Relaxed structures: Hf2Cu

A uniaxial stress strained Hf2Cu along [001]. Positive strain is tensile. The atoms and the rest of the lattice relaxed, so that the only stress is the imposed one.

Hf2Cu (I4/mmm), -1.2% uniaxial strain along [001], relaxed in PBEsol (VASP):
{"group": "I4/mmm", "cell": {"a": 3.148, "c": 10.874}, "sites": [["Cu", "2a", 0, 0, 0], ["Hf", "4e", 0, 0, 0.3442]]}

Hf2Cu (I4/mmm), +1.2% uniaxial strain along [001], relaxed in PBEsol (VASP):
{"group": "I4/mmm", "cell": {"a": 3.121, "c": 11.138}, "sites": [["Cu", "2a", 0, 0, 0], ["Hf", "4e", 0, 0, 0.3439]]}

Hf2Cu (I4/mmm), +2.4% uniaxial strain along [001], relaxed in PBEsol (VASP):
{"group": "I4/mmm", "cell": {"a": 3.109, "c": 11.27}, "sites": [["Cu", "2a", 0, 0, 0], ["Hf", "4e", 0, 0, 0.3437]]}

Hf2Cu (I4/mmm), +2.4% uniaxial strain along [001], relaxed in PBE (our DFT code):
{"group": "I4/mmm", "cell": {"a": 3.156, "c": 11.459}, "sites": [["Cu", "2a", 0, 0, 0], ["Hf", "4e", 0, 0, 0.3432]]}

Hf2Cu (I4/mmm), +2.4% uniaxial strain along [001], relaxed in r2SCAN (our DFT code):
{"group": "I4/mmm", "cell": {"a": 3.135, "c": 11.402}, "sites": [["Cu", "2a", 0, 0, 0], ["Hf", "4e", 0, 0, 0.3437]]}

Hf2Cu (I4/mmm), +2.4% uniaxial strain along [001], other dimensions held, relaxed in PBEsol (VASP):
{"group": "I4/mmm", "cell": {"a": 3.134, "c": 11.27}, "sites": [["Cu", "2a", 0, 0, 0], ["Hf", "4e", 0, 0, 0.3436]]}
